Relaxed structures: Hf6TiN7

One point defect at a time was put into Hf6TiN7: N vacancy (next to 5 Hf and 1 Ti); Hf vacancy; N interstitial. The perfect cell has 28 atoms. Its lattice was held, and the atoms relaxed.

Hf6TiN7 (R-3), relaxed in r2SCAN:
{"group": "R-3", "cell": {"a": 8.404, "c": 7.79}, "sites": [["Hf", "18f", 0.051, 0.2401, 0.6694], ["N", "3b", 0, 0, 0.5], ["N", "18f", 0.0487, 0.2382, 0.167], ["Ti", "3a", 0, 0, 0]]}

Hf6TiN7 (R-3), relaxed in PBEsol:
{"group": "R-3", "cell": {"a": 8.357, "c": 7.745}, "sites": [["Hf", "18f", 0.0503, 0.2398, 0.6688], ["N", "3b", 0, 0, 0.5], ["N", "18f", 0.048, 0.2365, 0.1661], ["Ti", "3a", 0, 0, 0]]}

A neutral N vacancy (next to 5 Hf and 1 Ti) in Hf6TiN7 (R-3), 28-atom cell, relaxed in r2SCAN:
27
Lattice="4.2022 2.4262 -5.1935 -4.2022 2.4262 -5.1935 0 4.8523 5.1935" pbc="T T T"
N 0.027 4.866 -6.489
Hf 1.2 3.466 -5.185
Hf -1.796 4.509 -5.164
Hf 0.593 6.62 -5.192
N 2.411 2.1 -3.917
N -0.579 3.136 -3.872
N -3.617 4.163 -3.886
N 1.799 5.2 -3.896
N -1.173 6.219 -3.917
N 1.205 8.317 -3.886
Hf 0.586 1.749 -2.603
Hf -2.399 2.788 -2.633
Hf 2.989 3.793 -2.6
Ti -0.053 4.851 -2.567
Hf -2.978 5.885 -2.595
Hf 2.411 6.928 -2.57
Hf -0.578 7.968 -2.624
N -1.209 1.389 -1.29
N 1.201 3.495 -1.309
N -1.803 4.477 -1.291
N 3.585 5.547 -1.302
N 0.626 6.567 -1.31
Hf -0.564 3.104 -0.035
Hf 1.801 5.213 0.009
Hf -1.195 6.232 -0.022
Ti 4.149 7.242 0.046
N -0.021 4.843 1.28

A neutral N vacancy (next to 5 Hf and 1 Ti) in Hf6TiN7 (R-3), 28-atom cell, relaxed in PBEsol:
27
Lattice="4.1784 2.4124 -5.1632 -4.1784 2.4124 -5.1632 0 4.8248 5.1632" pbc="T T T"
N 0.011 4.823 -6.454
Hf 1.206 3.447 -5.155
Hf 0.59 6.567 -5.164
Ti 4.096 2.387 -5.094
Hf -1.775 4.503 -5.122
N 2.398 2.076 -3.879
N -0.584 3.122 -3.86
N -3.59 4.12 -3.883
N 1.777 5.169 -3.867
N -1.168 6.185 -3.871
N 1.19 8.287 -3.888
Hf 0.575 1.76 -2.603
Hf -2.384 2.768 -2.599
Hf 2.976 3.786 -2.584
Ti -0.026 4.803 -2.56
Hf -2.982 5.83 -2.6
Hf 2.386 6.888 -2.562
Hf -0.555 7.924 -2.623
N -1.177 1.367 -1.279
N 1.194 3.463 -1.3
N -1.783 4.478 -1.297
N 3.583 5.541 -1.283
N 0.596 6.526 -1.307
Hf -0.573 3.095 -0.029
Hf 1.79 5.184 -0.008
Hf -1.18 6.18 0.003
N -0.008 4.822 1.286

A neutral Hf vacancy in Hf6TiN7 (R-3), 28-atom cell, relaxed in r2SCAN:
27
Lattice="4.2022 2.4262 -5.1935 -4.2022 2.4262 -5.1935 0 4.8523 5.1935" pbc="T T T"
N 0.086 4.88 -6.534
Hf 0.529 6.547 -5.194
Ti -4.13 2.479 -5.129
Hf 1.151 3.507 -5.138
N 2.408 2.081 -3.915
N -0.532 3.063 -3.86
N -3.679 4.128 -3.882
N 1.804 5.209 -3.882
N -1.17 6.302 -3.855
N 1.201 8.311 -3.89
Hf -2.343 2.857 -2.715
Ti -0.099 4.868 -2.706
Hf -2.953 5.806 -2.682
Hf 2.402 6.919 -2.578
Hf 0.666 1.7 -2.485
Hf 2.923 3.761 -2.535
Hf -0.599 8.049 -2.534
N -1.208 1.376 -1.3
N 1.124 3.543 -1.347
N -1.794 4.508 -1.279
N 3.602 5.563 -1.3
N 0.604 6.579 -1.302
N -2.426 7.535 -1.334
Hf -0.53 3.073 -0.041
Hf 1.806 5.148 0.023
Hf -1.229 6.307 -0.039
N -0.013 4.852 1.307

A neutral Hf vacancy in Hf6TiN7 (R-3), 28-atom cell, relaxed in PBEsol:
27
Lattice="4.1784 2.4124 -5.1632 -4.1784 2.4124 -5.1632 0 4.8248 5.1632" pbc="T T T"
N 0.075 4.85 -6.49
Hf 0.535 6.515 -5.165
Ti -4.117 2.458 -5.104
Hf 1.147 3.482 -5.117
N 2.401 2.071 -3.893
N -3.648 4.097 -3.87
N 1.783 5.175 -3.854
N 1.184 8.273 -3.875
N -0.534 3.066 -3.835
N -1.163 6.248 -3.833
Hf -2.332 2.831 -2.69
Ti -0.087 4.846 -2.678
Hf -2.946 5.778 -2.659
Hf 2.386 6.883 -2.565
Hf 0.66 1.694 -2.48
Hf 2.915 3.744 -2.525
Hf -0.598 7.994 -2.521
N -1.194 1.363 -1.288
N 1.119 3.52 -1.339
N -1.773 4.485 -1.283
N 3.586 5.537 -1.29
N 0.597 6.531 -1.299
N -2.418 7.5 -1.314
Hf -0.535 3.06 -0.037
Hf 1.8 5.121 0.02
Hf -1.217 6.268 -0.033
N -0.011 4.826 1.298

A neutral N interstitial in Hf6TiN7 (R-3), 28-atom cell, relaxed in r2SCAN:
29
Lattice="4.2022 2.4262 -5.1935 -4.2022 2.4262 -5.1935 0 4.8523 5.1935" pbc="T T T"
N 0.021 4.879 -6.486
Hf -1.767 4.435 -5.163
Hf 0.628 6.595 -5.151
Hf 1.3 3.572 -5.073
N 2.344 2.131 -3.928
N -0.572 3.022 -3.91
N -3.588 4.128 -3.895
N 1.852 5.262 -3.861
N 1.301 8.32 -3.933
N -1.092 6.145 -3.81
Hf -0.614 8.103 -2.758
Ti -0.117 4.664 -2.717
Hf 0.619 1.671 -2.584
Hf -2.391 2.765 -2.627
Hf 3.005 3.805 -2.593
Hf -2.913 5.873 -2.563
Hf 2.354 6.869 -2.492
N -1.167 1.39 -1.291
N 1.241 3.372 -1.292
N -1.778 4.444 -1.278
N 3.662 5.53 -1.295
N 0.706 5.803 -1.341
N 0.508 7.178 -1.318
N -2.385 7.601 -1.28
Hf -1.107 6.227 -0.053
Hf -0.515 3.092 -0.002
Ti 4.149 7.229 0.028
Hf 1.936 5.075 0.126
N -0.027 4.788 1.356

A neutral N interstitial in Hf6TiN7 (R-3), 28-atom cell, relaxed in PBEsol:
29
Lattice="4.1784 2.4124 -5.1632 -4.1784 2.4124 -5.1632 0 4.8248 5.1632" pbc="T T T"
N 0.019 4.842 -6.449
Hf -1.761 4.411 -5.138
Hf 0.632 6.552 -5.125
Hf 1.295 3.553 -5.044
N 2.359 2.118 -3.914
N -0.57 3.016 -3.889
N -3.565 4.096 -3.873
N 1.27 8.282 -3.915
N 1.83 5.229 -3.827
N -1.089 6.106 -3.785
Ti -0.11 4.636 -2.705
Hf -0.618 8.046 -2.727
Hf 0.612 1.673 -2.571
Hf -2.374 2.739 -2.603
Hf 2.992 3.789 -2.575
Hf -2.912 5.837 -2.542
Hf 2.35 6.839 -2.483
N -1.154 1.374 -1.275
N 1.231 3.366 -1.286
N -1.758 4.42 -1.284
N 3.637 5.505 -1.27
N 0.697 5.766 -1.34
N 0.507 7.126 -1.301
N -2.378 7.557 -1.273
Hf -0.521 3.074 -0.001
Hf -1.104 6.187 -0.047
Ti 4.144 7.204 0.006
Hf 1.921 5.045 0.122
N -0.02 4.763 1.347
